Computed properties of Cs2SrSnGeSe4 (Cm)

Cs2SrSnGeSe4 was derived from Cs2SrSn2Se4 (C2/m) by replacing 50% of the Sn by Ge in an ordered pattern.

Structure relaxed by r2SCAN in the program VASP. Also run on that structure: the hybrid HSE06 (VASP). Relaxed separately: PBEsol (GPAW).

Computing times, on virtual CPUs of a shared Intel Xeon server
Method | k-points | One run
r2SCAN (VASP) | 6×3×6 | not given
r2SCAN (GPAW) | 6×3×6 | 19 min on 8 CPUs
PBEsol (GPAW) | 6×3×6 | 4 min on 4 CPUs
revTPSS (VASP) | 6×3×6 | not given
rMGGAC (VASP) | 6×3×6 | not given
DD-r2SCANH (VASP) | 4×2×4 | not given
HSE06 (VASP) | 4×2×4 | not given
One run is the wall time to compute the 9-atom cell from scratch, at fixed geometry with those k-points, plus any analysis of its bands, orbitals and charges, which differs between methods. One run of DD-r2SCANH (VASP) leaves out the run for its permittivity.

The crystal is monoclinic (Cm). Its primitive cell in JSON:
{"lattice_angstrom": [[0.0, 4.1881, 0.0], [-4.1386, 0.0, 8.1143], [9.0582, -2.0941, -0.0494]], "species": ["Se", "Se", "Se", "Se", "Sr", "Ge", "Sn", "Cs", "Cs"], "fractional": [[0.1872, 0.235, 0.3744], [0.8123, 0.7739, 0.6245], [0.4461, 0.1886, 0.8922], [0.5457, 0.8001, 0.0915], [0.9994, 0.0002, 0.9988], [0.3075, 0.9509, 0.615], [0.6993, 0.0415, 0.3985], [0.1216, 0.5512, 0.2432], [0.8809, 0.4586, 0.7618]]}

Property | Method and value
Band gap (eV) | r2SCAN gives 1.12, HSE06 gives 1.38, PBEsol gives 0.87
Formation energy (eV/atom) | r2SCAN gives −1.205, PBEsol gives −1.054
Volume per atom (Å³) | r2SCAN gives 34.11, PBEsol gives 32.46
Harmonic-mean electron mass (m_e) | r2SCAN gives 0.428, PBEsol gives 0.387

In r2SCAN the gap is indirect; the valence edge is mainly Se p.

At 0 K, the machine-learned potential SevenNet-0 finds a vibration that is very soft or unstable. Its r2SCAN energy of mixing from Cs2SrSn2Se4 and Cs2SrGe2Se4 in the C2/m structure is −4 meV/atom.